Relaxed structures: ScSbTe

Films of ScSbTe with (100) faces were cut to different thicknesses. Each has the bulk's composition, and bare surfaces. Indices refer to the conventional cell of the ordered crystal (I4/mmm). The in-plane lattice was held at the bulk's, and all atoms relaxed.

ScSbTe (I4/mmm), relaxed in r2SCAN:
{"group": "I4/mmm", "cell": {"a": 4.15, "c": 17.953}, "sites": [["Sb", "4c", 0, 0.5, 0], ["Sc", "4e", 0, 0, 0.141], ["Te", "4e", 0, 0, 0.3105]]}

ScSbTe (I4/mmm), relaxed in PBEsol:
{"group": "I4/mmm", "cell": {"a": 4.105, "c": 17.618}, "sites": [["Sb", "4c", 0, 0.5, 0], ["Sc", "4e", 0, 0, 0.1399], ["Te", "4e", 0, 0, 0.3101]]}

ScSbTe (I4/mmm), relaxed in r2SCAN+D3(BJ):
{"group": "I4/mmm", "cell": {"a": 4.123, "c": 17.789}, "sites": [["Sb", "4c", 0, 0.5, 0], ["Sc", "4e", 0, 0, 0.1406], ["Te", "4e", 0, 0, 0.3105]]}

The (100) surface of ScSbTe (I4/mmm), 4.1 Å film, relaxed in r2SCAN:
12
Lattice="17.9535 0 0 0 4.1496 0 0 0 15.0638" pbc="T T F"
Te 4.102 2.075 5.796
Te 13.851 2.075 5.796
Sb 0 0 6.125
Sb 8.977 0 6.926
Sc 2.792 0 7.217
Sc 15.161 0 7.217
Sc 6.184 2.075 7.847
Sc 11.769 2.075 7.847
Sb 0 2.075 8.138
Sb 8.977 2.075 8.939
Te 4.874 0 9.268
Te 13.079 0 9.268

The (100) surface of ScSbTe (I4/mmm), 4.1 Å film, relaxed in PBEsol:
12
Lattice="17.6213 0 0 0 4.1062 0 0 0 15.0638" pbc="T T F"
Te 3.993 2.053 5.807
Te 13.628 2.053 5.807
Sb 0 0 6.08
Sb 8.811 0 6.964
Sc 2.73 0 7.258
Sc 14.891 0 7.258
Sc 6.081 2.053 7.806
Sc 11.541 2.053 7.806
Sb 0 2.053 8.1
Sb 8.811 2.053 8.984
Te 4.818 0 9.256
Te 12.804 0 9.256

The (100) surface of ScSbTe (I4/mmm), 4.1 Å film, relaxed in r2SCAN+D3(BJ):
12
Lattice="17.7885 0 0 0 4.1236 0 0 0 15.0638" pbc="T T F"
Te 4.085 2.062 5.782
Te 13.704 2.062 5.782
Sb 0 0 6.078
Sb 8.894 0 6.964
Sc 2.766 0 7.209
Sc 15.023 0 7.209
Sc 6.128 2.062 7.854
Sc 11.66 2.062 7.854
Sb 0 2.062 8.099
Sb 8.894 2.062 8.986
Te 4.81 0 9.282
Te 12.979 0 9.282

The (100) surface of ScSbTe (I4/mmm), 6.2 Å film, relaxed in r2SCAN:
18
Lattice="17.9535 0 0 0 4.1496 0 0 0 17.1276" pbc="T T F"
Sb 8.977 0 6.171
Te 3.714 2.075 6.444
Te 14.24 2.075 6.444
Sb 0 0 6.631
Sc 6.636 2.075 6.777
Sc 11.318 2.075 6.777
Sc 2.874 0 8.564
Te 5.738 0 8.564
Te 12.215 0 8.564
Sc 15.079 0 8.564
Sb 0 2.075 8.564
Sb 8.977 2.075 8.564
Sc 6.636 2.075 10.35
Sc 11.318 2.075 10.35
Sb 0 0 10.497
Te 3.714 2.075 10.684
Te 14.24 2.075 10.684
Sb 8.977 0 10.957

The (100) surface of ScSbTe (I4/mmm), 6.2 Å film, relaxed in PBEsol:
18
Lattice="17.6213 0 0 0 4.1062 0 0 0 17.1276" pbc="T T F"
Sb 8.811 0 6.212
Te 3.575 2.053 6.469
Te 14.047 2.053 6.469
Sb 0 0 6.589
Sc 6.49 2.053 6.785
Sc 11.131 2.053 6.785
Sc 2.674 0 8.564
Te 5.545 0 8.564
Te 12.076 0 8.564
Sc 14.947 0 8.564
Sb 0 2.053 8.564
Sb 8.811 2.053 8.564
Sc 6.49 2.053 10.342
Sc 11.131 2.053 10.342
Sb 0 0 10.539
Te 3.575 2.053 10.658
Te 14.047 2.053 10.658
Sb 8.811 0 10.916

The (100) surface of ScSbTe (I4/mmm), 6.2 Å film, relaxed in r2SCAN+D3(BJ):
18
Lattice="17.7885 0 0 0 4.1236 0 0 0 17.1276" pbc="T T F"
Sb 8.894 0 6.172
Te 3.646 2.062 6.432
Te 14.142 2.062 6.432
Sb 0 0 6.61
Sc 6.564 2.062 6.776
Sc 11.224 2.062 6.776
Sc 2.781 0 8.564
Te 5.65 0 8.564
Te 12.139 0 8.564
Sc 15.007 0 8.564
Sb 0 2.062 8.564
Sb 8.894 2.062 8.564
Sc 6.564 2.062 10.351
Sc 11.224 2.062 10.351
Sb 0 0 10.518
Te 3.646 2.062 10.696
Te 14.142 2.062 10.696
Sb 8.894 0 10.955

The (100) surface of ScSbTe (I4/mmm), 8.3 Å film, relaxed in r2SCAN:
24
Lattice="17.9535 0 0 0 4.1496 0 0 0 19.1914" pbc="T T F"
Te 3.693 2.075 6.128
Te 14.261 2.075 6.128
Sb 8.977 0 6.246
Sb 0 0 6.376
Sc 6.404 2.075 7.061
Sc 11.55 2.075 7.061
Sc 2.735 0 7.944
Sc 15.219 0 7.944
Sb 0 2.075 8.322
Sb 8.977 2.075 8.351
Te 5.7 0 8.862
Te 12.253 0 8.862
Te 3.276 2.075 10.329
Te 14.677 2.075 10.329
Sb 0 0 10.84
Sb 8.977 0 10.869
Sc 6.242 2.075 11.247
Sc 11.711 2.075 11.247
Sc 2.573 0 12.13
Sc 15.38 0 12.13
Sb 8.977 2.075 12.816
Sb 0 2.075 12.946
Te 5.284 0 13.063
Te 12.669 0 13.063

The (100) surface of ScSbTe (I4/mmm), 8.3 Å film, relaxed in PBEsol:
24
Lattice="17.6213 0 0 0 4.1062 0 0 0 19.1914" pbc="T T F"
Sb 0 0 6.049
Te 3.7 2.053 6.364
Te 13.921 2.053 6.364
Sb 8.811 0 6.582
Sc 6.496 2.053 7.149
Sc 11.125 2.053 7.149
Sb 0 2.053 8.01
Sc 2.601 0 8.129
Sc 15.02 0 8.129
Te 5.573 0 8.882
Te 12.048 0 8.882
Sb 8.811 2.053 8.906
Sb 0 0 10.286
Te 3.238 2.053 10.309
Te 14.384 2.053 10.309
Sc 6.209 2.053 11.062
Sc 11.412 2.053 11.062
Sb 8.811 0 11.181
Sc 2.315 0 12.042
Sc 15.306 0 12.042
Sb 0 2.053 12.609
Te 5.11 0 12.827
Te 12.511 0 12.827
Sb 8.811 2.053 13.142

The (100) surface of ScSbTe (I4/mmm), 10.3 Å film, relaxed in r2SCAN:
30
Lattice="17.9535 0 0 0 4.1496 0 0 0 21.2552" pbc="T T F"
Sb 8.977 0 6.148
Te 3.6 2.075 6.43
Te 14.354 2.075 6.43
Sb 0 0 6.503
Sc 6.473 2.075 6.9
Sc 11.48 2.075 6.9
Sc 2.682 0 8.387
Sc 15.271 0 8.387
Sb 8.977 2.075 8.397
Sb 0 2.075 8.453
Te 5.65 0 8.683
Te 12.304 0 8.683
Sb 0 0 10.628
Sb 8.977 0 10.628
Te 3.442 2.075 10.628
Sc 6.635 2.075 10.628
Sc 11.319 2.075 10.628
Te 14.512 2.075 10.628
Te 5.65 0 12.572
Te 12.304 0 12.572
Sb 0 2.075 12.802
Sc 2.682 0 12.868
Sc 15.271 0 12.868
Sb 8.977 2.075 12.858
Sc 6.473 2.075 14.355
Sc 11.48 2.075 14.355
Sb 0 0 14.752
Te 3.6 2.075 14.825
Te 14.354 2.075 14.825
Sb 8.977 0 15.107

The (100) surface of ScSbTe (I4/mmm), 10.3 Å film, relaxed in PBEsol:
30
Lattice="17.6213 0 0 0 4.1062 0 0 0 21.2552" pbc="T T F"
Sb 8.811 0 6.197
Sb 0 0 6.51
Te 3.472 2.053 6.545
Te 14.149 2.053 6.545
Sc 6.338 2.053 6.925
Sc 11.283 2.053 6.925
Sb 8.811 2.053 8.429
Sc 2.549 0 8.496
Sc 15.072 0 8.496
Sb 0 2.053 8.471
Te 5.517 0 8.709
Te 12.104 0 8.709
Sb 0 0 10.628
Sb 8.811 0 10.628
Te 3.381 2.053 10.628
Sc 6.522 2.053 10.628
Sc 11.099 2.053 10.628
Te 14.24 2.053 10.628
Te 5.517 0 12.546
Te 12.104 0 12.546
Sc 2.549 0 12.759
Sc 15.072 0 12.759
Sb 0 2.053 12.784
Sb 8.811 2.053 12.826
Sc 6.338 2.053 14.33
Sc 11.283 2.053 14.33
Sb 0 0 14.746
Te 3.472 2.053 14.71
Te 14.149 2.053 14.71
Sb 8.811 0 15.058

The (100) surface of ScSbTe (I4/mmm), 10.3 Å film, relaxed in r2SCAN+D3(BJ):
30
Lattice="17.7885 0 0 0 4.1236 0 0 0 21.2552" pbc="T T F"
Sb 8.894 0 6.156
Te 3.547 2.062 6.442
Te 14.242 2.062 6.442
Sb 0 0 6.49
Sc 6.404 2.062 6.904
Sc 11.385 2.062 6.904
Sc 2.631 0 8.415
Sc 15.157 0 8.415
Sb 8.894 2.062 8.405
Sb 0 2.062 8.453
Te 5.587 0 8.693
Te 12.201 0 8.693
Sb 0 0 10.628
Sb 8.894 0 10.628
Te 3.405 2.062 10.628
Sc 6.569 2.062 10.628
Sc 11.22 2.062 10.628
Te 14.383 2.062 10.628
Te 5.587 0 12.563
Te 12.201 0 12.563
Sc 2.631 0 12.841
Sc 15.157 0 12.841
Sb 0 2.062 12.802
Sb 8.894 2.062 12.85
Sc 6.404 2.062 14.351
Sc 11.385 2.062 14.351
Sb 0 0 14.765
Te 3.547 2.062 14.813
Te 14.242 2.062 14.813
Sb 8.894 0 15.099
